Ca3Ag2AuPSb2 (Amm2)

This crystal was derived from Ca3Ag3PSb2 (P-62m) by replacing 33.3% of the Ag by Au in an ordered pattern.

Method
r2SCAN: meta-GGA DFT (VASP), gave the structure
PBEsol: plane-wave DFT (VASP), relaxed for itself
PET-OMat-S: machine-learned potential, relaxed for itself
BEEF-vdW: plane-wave DFT (VASP), relaxed for itself

Computing times, on virtual CPUs of a shared Intel Xeon server
Method | k-points | One run
r2SCAN (VASP) | 5×5×6 | not given
r2SCAN (GPAW) | 5×5×6 | 20 min on 8 CPUs
PBEsol (VASP) | 5×5×6 | not given
BEEF-vdW (VASP) | 5×5×6 | not given
r2SCAN+rVV10 (VASP) | 5×5×6 | not given
B1WC (VASP) | 3×3×4 | not given
HSE06 (VASP) | 3×3×4 | not given
PET-OMat-S | n/a | under 1 s on 1 CPU
One run is the wall time to compute the 9-atom cell from scratch, at fixed geometry with those k-points, plus any analysis of its bands, orbitals and charges, which differs between methods.

The formation energy's elemental references include orthorhombic P. BEEF-vdW is a GGA with nonlocal correlation for dispersion forces, fitted with surface chemistry in mind.

Structure
The crystal is orthorhombic (Amm2). Its primitive cell in fractional coordinates:
a, b, c = 7.339, 7.372, 4.457 Å; α, β, γ = 90°, 90°, 119.85°
P 0.0037 0 0
Ca 0.3993 0 0
Ca 0.6128 0.6146 0
Ca 0.9982 0.3854 0
Au 0.7509 0 0.5
Ag 0.2344 0.2337 0.5
Ag 0.0007 0.7663 0.5
Sb 0.3323 0.6645 0.5
Sb 0.6678 0.3355 0.5

Stability
At 0 K, PBEsol finds a vibration that is very soft or unstable.

Properties
Method | Formation energy (eV/atom) | Volume per atom (Å³)
r2SCAN | −0.803 | 23.24
PBEsol | −0.732 | 22.28
PET-OMat-S | −0.693 | 23.65
BEEF-vdW | −0.686 | 24.23

It has no band gap in r2SCAN.